Crystal record: Pt5Ni4 (C2/m)

The starting structure is a calculated one from the Alexandria database (agm003267181).

PBEsol: plane-wave DFT (VASP), gave the structure
PET-OMat-S: machine-learned potential, relaxed for itself
r2SCAN: meta-GGA DFT (VASP), relaxed for itself

Computing times, on virtual CPUs of a shared Intel Xeon server
Method | k-points | One run
PBEsol (VASP) | 9×9×4 | not given
r2SCAN (VASP) | 9×9×4 | not given
mBEEF (VASP) | 9×9×4 | not given
PET-OMat-S | n/a | under 1 s on 1 CPU
PBEsol+DMFT (w2dynamics) | 10×10×10 | 24 min on 16 CPUs
One run is the wall time to compute the 9-atom cell from scratch, at fixed geometry with those k-points, plus any analysis of its bands, orbitals and charges, which differs between methods. DMFT's k-points and times are for primitive cells, which can have fewer atoms, and one run covers its bands and all the iterations of its loop.

The density of states is a broadened average over interpolated bands, and can be 20% or more from the value at the Fermi level itself. Bulk Pt5Ni4 was computed with parallel spins. At its relaxed geometry under PBEsol, one antiparallel start ends about 25 meV per magnetic atom higher, and no other order was tried.

Property | PBEsol | PET-OMat-S | r2SCAN
Formation energy (eV/atom) | −0.059 | −0.073 | n/a
Spin moment per atom (μB) | 0.44 | n/a | 0.61
Volume per atom (Å³) | 13.13 | 13.64 | n/a
Bulk modulus (GPa) | n/a | 215 | n/a
Density of states at E_F (states/eV per atom) | 1.62 | n/a | 1.09

It has no band gap in PBEsol, and the states at the Fermi level are mainly Ni d and Pt d. Dynamical mean-field theory (PBEsol+DMFT in w2dynamics; U = 8.5 eV and J = 0.93 eV on Ni d) describes the paramagnet at 600 K. Such results depend on U and J. The paramagnet is a Fermi liquid. It has a mass enhancement of 1.6 and no large unscreened d moment.

The measured saturation moment per atom is 0.08331 μB at 5 K (Koyama et al., 2002; on samples of about this composition whose sites are disordered; it includes the orbital moment), while PBEsol gives 0.44 μB.

At 0 K, PET-OMat-S finds no imaginary vibration in a supercell of 72 atoms.

The crystal is monoclinic (C2/m). Its primitive cell in POSCAR format:
Pt5Ni4
1.0
4.201 -1.8609 -0.0011
4.201 1.8609 -0.0011
-2.5451 0 7.5592
Ni Pt
4 5
Direct
0.3339 0.3339 0.1121
0.6661 0.6661 0.8879
0.3352 0.3352 0.4438
0.6648 0.6648 0.5562
0 0 0
0.0059 0.0059 0.3385
0.9941 0.9941 0.6615
0.3245 0.3245 0.7755
0.6755 0.6755 0.2245